Relaxed structures: NiCu2

Films of NiCu2 with (100) faces were cut to different thicknesses. Each has the bulk's composition, and bare surfaces. Indices refer to the conventional cell of the ordered crystal (C2/m). On the cubic axes of the simpler crystal in which Ni and Cu aren't told apart, (100) is of the type {110}. The in-plane lattice was held at the bulk's, and all atoms relaxed.

NiCu2 (C2/m), relaxed in PBE (VASP):
{"group": "C2/m", "cell": {"a": 8.403, "b": 2.54, "c": 7.165, "beta": 115.06}, "sites": [["Cu", "4i", 0.0014, 0, 0.2462], ["Cu", "4i", 0.1676, 0.5, 0.5874], ["Ni", "4i", 0.1677, 0.5, 0.0796]]}

The (100) surface of NiCu2 (C2/m), 3.8 Å film, relaxed in PBE (VASP):
6
Lattice="7.1647 0 0 0 2.5403 0 0 0 15.5535" pbc="T T F"
Ni 1.298 0 6.748
Cu 5.905 0 6.691
Cu 3.561 1.27 7.026
Cu 7.162 1.27 8.527
Ni 2.261 0 8.805
Cu 4.818 0 8.863

The (100) surface of NiCu2 (C2/m), 7.6 Å film, relaxed in PBE (VASP):
12
Lattice="7.1647 0 0 0 2.5403 0 0 0 19.3597" pbc="T T F"
Ni 1.771 0 6.643
Cu 5.366 0 6.558
Cu 3.569 1.27 7.728
Cu 7.152 1.27 7.747
Ni 1.815 0 9.038
Cu 5.324 0 9.074
Cu 0.013 1.27 10.286
Ni 3.523 1.27 10.322
Cu 1.769 0 11.632
Cu 5.351 0 11.613
Ni 3.567 1.27 12.716
Cu 7.137 1.27 12.802

The (100) surface of NiCu2 (C2/m), 11.4 Å film, relaxed in PBE (VASP):
18
Lattice="7.1647 0 0 0 2.5403 0 0 0 23.1658" pbc="T T F"
Cu 5.376 0 6.548
Ni 1.762 0 6.644
Cu 3.571 1.27 7.711
Cu 7.151 1.27 7.755
Ni 1.815 0 9.038
Cu 5.324 0 9.066
Cu 0.009 1.27 10.303
Ni 3.527 1.27 10.308
Cu 1.797 0 11.589
Cu 5.32 0 11.577
Ni 3.59 1.27 12.858
Cu 7.108 1.27 12.863
Cu 1.793 0 14.1
Ni 5.302 0 14.127
Cu 7.131 1.27 15.411
Cu 3.546 1.27 15.455
Ni 5.355 0 16.522
Cu 1.741 0 16.618

The (100) surface of NiCu2 (C2/m), 15.2 Å film, relaxed in PBE (VASP):
24
Lattice="7.1647 0 0 0 2.5403 0 0 0 26.972" pbc="T T F"
Cu 5.374 0 6.549
Ni 1.764 0 6.641
Cu 3.569 1.27 7.713
Cu 7.152 1.27 7.752
Ni 1.815 0 9.04
Cu 5.325 0 9.064
Cu 0.009 1.27 10.301
Ni 3.528 1.27 10.307
Cu 1.799 0 11.59
Cu 5.318 0 11.573
Ni 3.584 1.27 12.863
Cu 7.112 1.27 12.859
Cu 1.785 0 14.113
Ni 5.312 0 14.109
Cu 3.578 1.27 15.399
Cu 7.097 1.27 15.382
Cu 1.723 0 16.671
Ni 5.368 0 16.665
Cu 3.571 1.27 17.908
Ni 7.081 1.27 17.932
Cu 1.744 0 19.22
Cu 5.327 0 19.259
Ni 7.133 1.27 20.331
Cu 3.522 1.27 20.423
